Relaxed structures from a DFT study of Ge (Fd-3m) with Pb on 3.12% of the Ge sites (1.4×10²¹ cm⁻³); periodic array of neutral dopants, at the undoped r2SCAN lattice

They can include metastable forms, forms that only their symmetry keeps from distorting, and reference structures, such as a clean host or a free molecule. Many lattices were held, and may come from another functional.

A doped cell (Ge31Pb), relaxed in r2SCAN on the undoped crystal's lattice:
{"group": "I-43m", "cell": {"a": 11.353}, "sites": [["Ge", "6b", 0, 0, 0.5], ["Ge", "8c", 0.1339, 0.1339, 0.8661], ["Ge", "24g", 0.0001, 0.2524, 0.7476], ["Ge", "24g", 0.1236, 0.1236, 0.3753], ["Pb", "2a", 0, 0, 0]]}
